CuGaAlO4 (Imma)

CuGaAlO4 was modelled from ZnInAlO4 (Imma; itself made from MgAl2O4 by substitution) by replacing In by Ga, then replacing Zn by Cu.

How was it computed?
We optimised the atoms and lattice with plane-wave PBEsol in VASP, keeping the symmetry. For comparison we relaxed it with the machine-learned potential MACE-MPA-0.

Computing times, on virtual CPUs of a shared server
Method | k-points | One run
PBEsol (VASP) | 8×8×8 | 3.4 min on 16 CPUs
MACE-MPA-0 | n/a | under 1 s on 1 CPU
One run is the wall time to compute the 14-atom cell from scratch, at fixed geometry with those k-points, plus any analysis of its bands, orbitals and charges, which differs between methods.

The density of states is a broadened average over interpolated bands, and can be 20% or more from the value at the Fermi level itself. PBEsol often misses the gap of magnetic compounds like this one. Bulk CuGaAlO4 was computed with parallel spins. At its relaxed geometry under PBEsol, one antiparallel start ends about 25 meV per magnetic atom higher, and no other order was tried.

Where are the atoms?
data_CuGaAlO4
_symmetry_space_group_name_H-M 'Imma'
_symmetry_Int_Tables_number 74
_cell_length_a 5.734
_cell_length_b 5.914
_cell_length_c 8.155
_cell_angle_alpha 90
_cell_angle_beta 90
_cell_angle_gamma 90
loop_
_atom_site_label
_atom_site_fract_x
_atom_site_fract_y
_atom_site_fract_z
O1 0.2306 0.75 0.0148
O2 0 0.5344 0.2426
Al1 0.25 0.25 0.75
Cu1 0 0.25 0.3673
Ga1 0 0 0

What is known of its stability?
At 0 K, MACE-MPA-0 finds no imaginary vibration at the zone centre.

What does the calculation predict?
Formation energy (eV/atom): PBEsol gives −1.934, MACE-MPA-0 gives −1.987
Spin moment per atom (μB): PBEsol gives 0.14
Volume per atom (Å³): PBEsol gives 9.88, MACE-MPA-0 gives 10.21
Bulk modulus (GPa): MACE-MPA-0 gives 161
Density of states within 0.4 eV of E_F (states/eV per atom): PBEsol gives 0.44

It has no band gap in PBEsol, and the states at the Fermi level are mainly Cu d and O p.